Relaxed structures: InP

In InP, every P atom was replaced by N or As. Each began in the structure of InP, and the atoms and the lattice relaxed within its symmetry.

InP (Fm-3m), relaxed in HISS (our DFT code):
{"group": "Fm-3m", "cell": {"a": 5.451}, "sites": [["In", "4a", 0, 0, 0], ["P", "4b", 0, 0, 0.5]]}

InN (Fm-3m), relaxed in GAM (VASP):
{"group": "Fm-3m", "cell": {"a": 4.747}, "sites": [["In", "4a", 0, 0, 0], ["N", "4b", 0, 0, 0.5]]}

InN (Fm-3m), relaxed in HISS (our DFT code):
{"group": "Fm-3m", "cell": {"a": 4.604}, "sites": [["In", "4a", 0, 0, 0], ["N", "4b", 0, 0, 0.5]]}

InAs (Fm-3m), relaxed in GAM (VASP):
{"group": "Fm-3m", "cell": {"a": 5.912}, "sites": [["As", "4b", 0, 0, 0.5], ["In", "4a", 0, 0, 0]]}

InAs (Fm-3m), held on the lattice of InP, relaxed in PBEsol (our DFT code):
{"group": "Fm-3m", "cell": {"a": 5.456}, "sites": [["As", "4b", 0, 0, 0.5], ["In", "4a", 0, 0, 0]]}

InAs (Fm-3m), held on the lattice of InP, relaxed in GAM (VASP):
{"group": "Fm-3m", "cell": {"a": 5.576}, "sites": [["As", "4b", 0, 0, 0.5], ["In", "4a", 0, 0, 0]]}

InAs (Fm-3m), held on the lattice of InP, relaxed in LDA (Quantum ESPRESSO):
{"group": "Fm-3m", "cell": {"a": 5.411}, "sites": [["As", "4b", 0, 0, 0.5], ["In", "4a", 0, 0, 0]]}

InAs (Fm-3m), held on the lattice of InP, relaxed in HISS (our DFT code):
{"group": "Fm-3m", "cell": {"a": 5.451}, "sites": [["As", "4b", 0, 0, 0.5], ["In", "4a", 0, 0, 0]]}
